Relaxed structures: SiGe

Biaxial strain was applied to SiGe in the (0001) plane. Positive strain is tensile. The atoms and the rest of the lattice relaxed, so that the only stress is the imposed one.

SiGe (P-3m1), relaxed in PBEsol (GPAW):
{"group": "P-3m1", "cell": {"a": 3.916, "c": 12.918}, "sites": [["Ge", "2d", "1/3", "2/3", 0.7758], ["Ge", "2d", "1/3", "2/3", 0.9666], ["Si", "2d", "1/3", "2/3", 0.287], ["Si", "2d", "1/3", "2/3", 0.4704]]}

SiGe (P-3m1), -2.4% biaxial strain in the (0001) plane, relaxed in PBEsol (GPAW):
{"group": "P-3m1", "cell": {"a": 3.822, "c": 13.034}, "sites": [["Ge", "2d", "1/3", "2/3", 0.7769], ["Ge", "2d", "1/3", "2/3", 0.9651], ["Si", "2d", "1/3", "2/3", 0.2883], ["Si", "2d", "1/3", "2/3", 0.4694]]}

SiGe (P-3m1), -1.2% biaxial strain in the (0001) plane, relaxed in PBEsol (GPAW):
{"group": "P-3m1", "cell": {"a": 3.869, "c": 12.97}, "sites": [["Ge", "2d", "1/3", "2/3", 0.7764], ["Ge", "2d", "1/3", "2/3", 0.966], ["Si", "2d", "1/3", "2/3", 0.2875], ["Si", "2d", "1/3", "2/3", 0.4699]]}

SiGe (P-3m1), +1.2% biaxial strain in the (0001) plane, relaxed in PBEsol (GPAW):
{"group": "P-3m1", "cell": {"a": 3.963, "c": 12.87}, "sites": [["Ge", "2d", "1/3", "2/3", 0.7752], ["Ge", "2d", "1/3", "2/3", 0.9671], ["Si", "2d", "1/3", "2/3", 0.2866], ["Si", "2d", "1/3", "2/3", 0.4709]]}

SiGe (P-3m1), +2.4% biaxial strain in the (0001) plane, relaxed in PBEsol (GPAW):
{"group": "P-3m1", "cell": {"a": 4.01, "c": 12.817}, "sites": [["Ge", "2d", "1/3", "2/3", 0.7746], ["Ge", "2d", "1/3", "2/3", 0.9676], ["Si", "2d", "1/3", "2/3", 0.2862], ["Si", "2d", "1/3", "2/3", 0.4714]]}

SiGe (P-3m1), +2.4% biaxial strain in the (0001) plane, other dimensions held, relaxed in PBEsol (GPAW):
{"group": "P-3m1", "cell": {"a": 4.01, "c": 12.918}, "sites": [["Ge", "2d", "1/3", "2/3", 0.7748], ["Ge", "2d", "1/3", "2/3", 0.9674], ["Si", "2d", "1/3", "2/3", 0.2865], ["Si", "2d", "1/3", "2/3", 0.4711]]}
